Relaxed structures: Sc4AsSbBi2

In Sc4AsSbBi2, one Bi atom in 8 (site 1 of 2) was replaced by P or Sn. All runs used one cell of 32 atoms, in which the atoms and the lattice relaxed.

P substituting for Bi (site 1 of 2) in Sc4AsSbBi2 (P2/m), 1 in 8, relaxed in r2SCAN:
{"group": "C2/m", "cell": {"a": 14.218, "b": 16.388, "c": 8.233, "beta": 125.15}, "sites": [["As", "2c", 0, 0, 0.5], ["As", "2d", 0, 0.5, 0.5], ["As", "4h", 0, 0.2467, 0.5], ["Bi", "2b", 0, 0.5, 0], ["Bi", "4g", 0, 0.2511, 0], ["Bi", "8j", 0.2499, 0.375, 0.9999], ["P", "2a", 0, 0, 0], ["Sb", "8j", 0.249, 0.1246, 0.4984], ["Sc", "4i", 0.2387, 0, 0.7345], ["Sc", "4i", 0.239, 0, 0.2425], ["Sc", "8j", 0.0015, 0.1175, 0.2521], ["Sc", "8j", 0.0024, 0.3754, 0.2758], ["Sc", "8j", 0.2377, 0.2498, 0.7331]]}

P substituting for Bi (site 1 of 2) in Sc4AsSbBi2 (P2/m), 1 in 8, relaxed in PBEsol:
{"group": "C2/m", "cell": {"a": 14.046, "b": 16.174, "c": 8.135, "beta": 125.14}, "sites": [["As", "2c", 0, 0, 0.5], ["As", "2d", 0, 0.5, 0.5], ["As", "4h", 0, 0.2455, 0.5], ["Bi", "2b", 0, 0.5, 0], ["Bi", "4g", 0, 0.2513, 0], ["Bi", "8j", 0.2496, 0.3749, 0], ["P", "2a", 0, 0, 0], ["Sb", "8j", 0.2493, 0.1247, 0.499], ["Sc", "4i", 0.2379, 0, 0.7332], ["Sc", "4i", 0.2395, 0, 0.2433], ["Sc", "8j", 0.0017, 0.1166, 0.252], ["Sc", "8j", 0.0028, 0.375, 0.2778], ["Sc", "8j", 0.2372, 0.2499, 0.7321]]}

Sn substituting for Bi (site 1 of 2) in Sc4AsSbBi2 (P2/m), 1 in 8, relaxed in r2SCAN:
{"group": "C2/m", "cell": {"a": 14.296, "b": 16.414, "c": 8.308, "beta": 125.22}, "sites": [["As", "2c", 0, 0, 0.5], ["As", "2d", 0, 0.5, 0.5], ["As", "4h", 0, 0.2489, 0.5], ["Bi", "2b", 0, 0.5, 0], ["Bi", "4g", 0, 0.2498, 0], ["Bi", "8j", 0.2499, 0.125, 0.0002], ["Sb", "8j", 0.2498, 0.375, 0.4999], ["Sc", "4i", 0.2397, 0, 0.7353], ["Sc", "4i", 0.2432, 0.5, 0.7388], ["Sc", "8j", 0.002, 0.3748, 0.2715], ["Sc", "8j", 0.0021, 0.1229, 0.2677], ["Sc", "8j", 0.2393, 0.2498, 0.735], ["Sn", "2a", 0, 0, 0]]}

Sn substituting for Bi (site 1 of 2) in Sc4AsSbBi2 (P2/m), 1 in 8, relaxed in PBEsol:
{"group": "C2/m", "cell": {"a": 14.122, "b": 16.148, "c": 8.24, "beta": 125.2}, "sites": [["As", "2c", 0, 0, 0.5], ["As", "2d", 0, 0.5, 0.5], ["As", "4h", 0, 0.2487, 0.5], ["Bi", "2b", 0, 0.5, 0], ["Bi", "4g", 0, 0.2493, 0], ["Bi", "8j", 0.2498, 0.1249, 0.0002], ["Sb", "8j", 0.2498, 0.3749, 0.5], ["Sc", "4i", 0.239, 0, 0.7341], ["Sc", "4i", 0.2411, 0.5, 0.736], ["Sc", "8j", 0.0022, 0.3747, 0.2732], ["Sc", "8j", 0.0025, 0.1234, 0.2712], ["Sc", "8j", 0.2388, 0.2498, 0.7341], ["Sn", "2a", 0, 0, 0]]}
